Relaxed structures: YbPt

Biaxial strain was applied to YbPt in the (111) plane. Positive strain is tensile. The atoms and the rest of the lattice relaxed, so that the only stress is the imposed one.

YbPt (Pm-3m), relaxed in r2SCAN (our DFT code) (doubtful):
{"group": "Pm-3m", "cell": {"a": 3.44}, "sites": [["Pt", "1b", 0.5, 0.5, 0.5], ["Yb", "1a", 0, 0, 0]]}

YbPt (Pm-3m), relaxed in PBEsol (VASP):
{"group": "Pm-3m", "cell": {"a": 3.343}, "sites": [["Pt", "1b", 0.5, 0.5, 0.5], ["Yb", "1a", 0, 0, 0]]}

YbPt (Pm-3m), relaxed in r2SCAN+rVV10 (VASP):
{"group": "Pm-3m", "cell": {"a": 3.362}, "sites": [["Pt", "1b", 0.5, 0.5, 0.5], ["Yb", "1a", 0, 0, 0]]}

YbPt (Pm-3m), relaxed in HSE06 (our DFT code):
{"group": "Pm-3m", "cell": {"a": 3.488}, "sites": [["Pt", "1b", 0.5, 0.5, 0.5], ["Yb", "1a", 0, 0, 0]]}

YbPt (Pm-3m), -1.2% biaxial strain in the (111) plane, relaxed in r2SCAN (our DFT code) (doubtful):
{"group": "R-3m", "cell": {"a": 4.806, "c": 6.031}, "sites": [["Pt", "3b", 0, 0, 0.5], ["Yb", "3a", 0, 0, 0]]}

YbPt (Pm-3m), -1.2% biaxial strain in the (111) plane, relaxed in HSE06 (our DFT code):
{"group": "R-3m", "cell": {"a": 4.874, "c": 6.104}, "sites": [["Pt", "3b", 0, 0, 0.5], ["Yb", "3a", 0, 0, 0]]}

YbPt (Pm-3m), +1.2% biaxial strain in the (111) plane, relaxed in r2SCAN (our DFT code) (doubtful):
{"group": "R-3m", "cell": {"a": 4.923, "c": 5.893}, "sites": [["Pt", "3b", 0, 0, 0.5], ["Yb", "3a", 0, 0, 0]]}

YbPt (Pm-3m), +2.4% biaxial strain in the (111) plane, relaxed in r2SCAN (our DFT code) (doubtful):
{"group": "R-3m", "cell": {"a": 4.981, "c": 5.836}, "sites": [["Pt", "3b", 0, 0, 0.5], ["Yb", "3a", 0, 0, 0]]}

YbPt (Pm-3m), +2.4% biaxial strain in the (111) plane, relaxed in PBEsol (VASP):
{"group": "R-3m", "cell": {"a": 4.841, "c": 5.697}, "sites": [["Pt", "3b", 0, 0, 0.5], ["Yb", "3a", 0, 0, 0]]}

YbPt (Pm-3m), +2.4% biaxial strain in the (111) plane, relaxed in r2SCAN+rVV10 (VASP):
{"group": "R-3m", "cell": {"a": 4.87, "c": 5.726}, "sites": [["Pt", "3b", 0, 0, 0.5], ["Yb", "3a", 0, 0, 0]]}

YbPt (Pm-3m), +2.4% biaxial strain in the (111) plane, relaxed in HSE06 (our DFT code):
{"group": "R-3m", "cell": {"a": 5.052, "c": 5.941}, "sites": [["Pt", "3b", 0, 0, 0.5], ["Yb", "3a", 0, 0, 0]]}

YbPt (Pm-3m), +2.4% biaxial strain in the (111) plane, other dimensions held, relaxed in r2SCAN (our DFT code) (doubtful):
{"group": "R-3m", "cell": {"a": 4.981, "c": 5.957}, "sites": [["Pt", "3b", 0, 0, 0.5], ["Yb", "3a", 0, 0, 0]]}

YbPt (Pm-3m), +2.4% biaxial strain in the (111) plane, other dimensions held, relaxed in PBEsol (VASP):
{"group": "R-3m", "cell": {"a": 4.841, "c": 5.79}, "sites": [["Pt", "3b", 0, 0, 0.5], ["Yb", "3a", 0, 0, 0]]}

YbPt (Pm-3m), +2.4% biaxial strain in the (111) plane, other dimensions held, relaxed in r2SCAN+rVV10 (VASP):
{"group": "R-3m", "cell": {"a": 4.87, "c": 5.824}, "sites": [["Pt", "3b", 0, 0, 0.5], ["Yb", "3a", 0, 0, 0]]}

YbPt (Pm-3m), +2.4% biaxial strain in the (111) plane, other dimensions held, relaxed in HSE06 (our DFT code):
{"group": "R-3m", "cell": {"a": 5.052, "c": 6.042}, "sites": [["Pt", "3b", 0, 0, 0.5], ["Yb", "3a", 0, 0, 0]]}
